Monoclinic AlIn7P6As2 from first principles

AlIn7P6As2 was derived from In4P3As (I212121; itself made from InP by substitution) by replacing 12.5% of the In by Al in an ordered pattern.

Structure relaxed by PBE in our DFT code. Also run on that structure: the hybrid HSEsol (VASP). Relaxed separately: the machine-learned potential PET-MAD-S 1.6+D3(BJ).

Computing times, on virtual CPUs of a shared Intel Xeon (Granite Rapids) server
Method | k-points | One run
PBE (our DFT code) | 4×4×4 | 4 min on 1 CPU
HSEsol (VASP) | 2×2×2 | not given
PET-MAD-S 1.6+D3(BJ) | n/a | under 1 s on 1 CPU
One run is the wall time to compute the 16-atom cell from scratch, at fixed geometry with those k-points, plus any analysis of its bands, orbitals and charges, which differs between methods.

The formation energy's elemental references include orthorhombic P.

The crystal is monoclinic (C2). Its primitive cell in fractional coordinates:
a, b, c = 5.956, 5.954, 12.618 Å; α, β, γ = 103.65°, 103.62°, 90°
P 0.1813 0.4385 0.37
P 0.544 0.2935 0.1129
P 0.956 0.1806 0.8871
P 0.3187 0.0685 0.63
P 0.0716 0.8211 0.1161
P 0.4284 0.705 0.8839
As 0.8112 0.5609 0.6296
As 0.6888 0.9313 0.3704
Al 0.25 0.9971 0
In 0.6271 0.8865 0.7596
In 0.0126 0.7517 0.5036
In 0.3672 0.6131 0.2404
In 0.75 0.5044 0
In 0.1328 0.3727 0.7596
In 0.4874 0.2481 0.4964
In 0.8729 0.1269 0.2404

Method | Band gap (eV) | Formation energy (eV/atom) | Volume per atom (Å³) | Bulk modulus (GPa)
PBE | 0.45 | −0.280 | 26.37 | 59
HSEsol | 1.12 | n/a | n/a | n/a
PET-MAD-S 1.6+D3(BJ) | n/a | −0.398 | 25.26 | 66

In PBE the gap is direct; the valence edge is mainly P p and As p; the conduction edge is mainly In s and P s.

At 0 K, PBE finds no imaginary vibration at the zone centre. Its PBE energy of mixing from In4P3As and Al4P3As in the I212121 structure is +3 meV/atom.